Computed properties of CuS2C2O6Cl6 (P-1)

This crystal was built from CuS2C2O6F6 (P-1) by replacing F by Cl.

VASP relaxed the cell in r2SCAN+D3(BJ), with PBE PAW potentials (C, O, S, Cl, Cu), a 520 eV cutoff, Gaussian smearing of 0.1 eV. That geometry also served for mBEEF (VASP).

Computing times, on virtual CPUs of a shared Intel Xeon server
Method | k-points | One run
r2SCAN+D3(BJ) (VASP) | 6×6×3 | not given
r2SCAN+D3(BJ) (GPAW) | 6×6×3 | 13 min on 8 CPUs
r2SCAN (VASP) | 6×6×3 | not given
mBEEF (VASP) | 6×6×3 | not given
PBEsol+DMFT (w2dynamics) | 8×8×4 | not given
One run is the wall time to compute the 17-atom cell from scratch, at fixed geometry with those k-points, plus any analysis of its bands, orbitals and charges, which differs between methods. DMFT's k-points and times are for primitive cells, which can have fewer atoms, and one run covers its bands and all the iterations of its loop.

The formation energy's elemental references include diamond-cubic C and the S8 molecule. mBEEF is a meta-GGA that was fitted to molecules, solids and adsorption together. The density of states is a broadened average over interpolated bands, and can be 20% or more from the value at the Fermi level itself.

The crystal is triclinic (P-1). Its primitive cell in extended XYZ format, in Å:
17
Lattice="2.4849 -0.0366 4.6387 5.4653 -0.0527 0.005 0.3854 10.9821 2.6387" pbc="T T T"
C 5.561 3.257 2.971
C 2.775 7.636 4.311
O 1.977 9.849 3.16
O 6.359 1.043 4.122
O 5.941 0.993 1.697
O 2.395 9.899 5.585
O 4.266 9.801 4.001
O 4.07 1.092 3.282
Cl 4.76 3.795 1.521
Cl 3.576 7.098 5.761
Cl 3.606 7.022 2.896
Cl 4.729 3.871 4.386
Cl 1.783 3.766 2.95
Cl 6.553 7.127 4.333
S 2.884 9.513 4.262
S 5.452 1.379 3.02
Cu 0 0 0

Formation energy (eV/atom): r2SCAN+D3(BJ) gives −0.713
Volume per atom (Å³): r2SCAN+D3(BJ) gives 16.39
Density of states within 0.4 eV of E_F (states/eV per atom): r2SCAN+D3(BJ) gives 0.25, mBEEF gives 0.21

It has no band gap in r2SCAN+D3(BJ), and the states at the Fermi level are mainly Cu d. Dynamical mean-field theory (PBEsol+DMFT in w2dynamics; U = 9.4 eV and J = 0.98 eV on Cu d; a static U of 4 eV on Cl p and 8 eV on O p and 3 eV on S p) describes the paramagnet at 600 K. Such results depend on U and J, and a gap is typically 0.6 eV off. The paramagnet is an insulator, whose states are 8% Cu d just below the gap and 94% just above. It has a gap of about 4.8 eV and unscreened d moments of up to 1.0 μB.

Local-orbital LDA in the program SIESTA relaxes the crystal into a higher symmetry, or very nearly so.